Relaxed structures: Ta2NbN3

One point defect at a time was put into Ta2NbN3: Ta-on-Nb antisite; N interstitial; O interstitial. The perfect cell has 36 atoms. Its lattice was held, and the atoms relaxed.

Ta2NbN3 (P-62c), relaxed in PBEsol:
{"group": "P-62c", "cell": {"a": 5.184, "c": 5.792}, "sites": [["N", "6g", 0, 0.6083, 0], ["Nb", "2d", "1/3", "2/3", 0.75], ["Ta", "2a", 0, 0, 0], ["Ta", "2c", "1/3", "2/3", 0.25]]}

A neutral Ta-on-Nb antisite in Ta2NbN3 (P-62c), 36-atom cell, relaxed in PBEsol:
{"group": "R3", "cell": {"a": 8.978, "c": 17.375}, "sites": [["N", "9b", 0.2018, 0.13, 0.667], ["N", "9b", 0.2019, 0.13, 0.8329], ["N", "9b", 0.2025, 0.7386, 0], ["N", "9b", 0.2026, 0.7387, 0.1666], ["N", "9b", 0.2026, 0.1304, 0], ["N", "9b", 0.2027, 0.1305, 0.1668], ["Nb", "3a", 0, 0, 0.0834], ["Nb", "3a", 0, 0, 0.4166], ["Nb", "9b", 0, 0.6664, 0.25], ["Ta", "3a", 0, 0, 0.25], ["Ta", "3a", 0, 0, 0.5831], ["Ta", "3a", 0, 0, 0.75], ["Ta", "3a", 0, 0, 0.9169], ["Ta", "9b", 0, 0.3335, 0.6668], ["Ta", "9b", 0.0001, 0.3335, 0.8332], ["Ta", "9b", 0.0005, 0.6668, 0.75]]}

A neutral N interstitial in Ta2NbN3 (P-62c), 36-atom cell, relaxed in PBEsol:
37
Lattice="-2.5918 -4.4892 5.7917 5.1837 0 5.7917 -2.5918 4.4892 5.7917" pbc="T T T"
N -1.024 -1.772 2.909
Ta -0.008 -0.014 2.948
N 2.074 -0.049 2.945
N -1.081 1.769 2.949
N -0.982 -1.705 5.754
Ta 0.013 0.024 5.804
N 2.041 -0.003 5.799
N -1.024 1.768 5.799
N -1.944 -3.371 7.237
Nb 0.021 -2.996 7.237
Ta -2.603 -1.485 7.237
Ta 2.598 -1.498 7.244
Nb -2.598 1.502 7.243
Nb 2.591 1.507 7.239
Ta 0.007 2.997 7.238
N 1.58 -2.727 8.69
N -0.982 -1.703 8.724
N -3.152 0.004 8.692
Ta 0.013 0.023 8.698
N 2.037 -0.001 8.688
N -1.02 1.765 8.688
N 1.572 2.724 8.682
Ta -0.011 -2.995 10.129
Nb -2.588 -1.505 10.129
Nb 2.592 -1.499 10.134
Ta -2.593 1.494 10.133
Ta 2.579 1.497 10.145
Nb 0.006 2.983 10.145
N 1.511 -2.72 11.526
N -3.11 -0.047 11.529
N -1.018 -1.762 11.578
Ta -0.001 -0.002 11.584
N 2.029 0.003 11.577
N -1.01 1.759 11.578
N 1.568 2.717 11.584
Ta -0.003 -0.006 14.459
Ta -0.011 -0.018 17.321

A neutral O interstitial in Ta2NbN3 (P-62c), 36-atom cell, relaxed in PBEsol:
37
Lattice="-2.5918 -4.4892 5.7917 5.1837 0 5.7917 -2.5918 4.4892 5.7917" pbc="T T T"
N -1.027 -1.778 2.91
N 2.062 -0.037 2.935
N -1.065 1.763 2.941
Ta -0.02 -0.033 2.956
N -0.988 -1.716 5.789
Ta 0.012 0.022 5.8
N 2.041 -0.002 5.795
N -1.023 1.769 5.795
O -1.949 -3.369 7.239
Nb 0.051 -2.981 7.239
Ta -2.608 -1.452 7.239
Ta 2.601 -1.498 7.242
Nb -2.6 1.503 7.242
Nb 2.593 1.5 7.237
Ta 0.002 2.995 7.237
N 1.582 -2.729 8.69
N -0.986 -1.71 8.694
N -3.153 0.005 8.692
Ta 0.014 0.025 8.698
N 2.039 -0.001 8.69
N -1.021 1.768 8.69
N 1.569 2.718 8.675
Ta -0.009 -2.989 10.13
Nb -2.584 -1.501 10.13
Nb 2.596 -1.496 10.138
Ta -2.593 1.499 10.138
Ta 2.583 1.498 10.139
Nb 0.005 2.988 10.139
N 1.527 -2.727 11.533
N -3.123 -0.037 11.539
Ta 2.571 4.454 11.522
N -1.019 -1.765 11.581
Ta -0.001 -0.005 11.581
N 2.03 0.004 11.579
N -1.009 1.759 11.58
N 1.565 2.712 11.58
Ta -0.004 -0.01 14.466
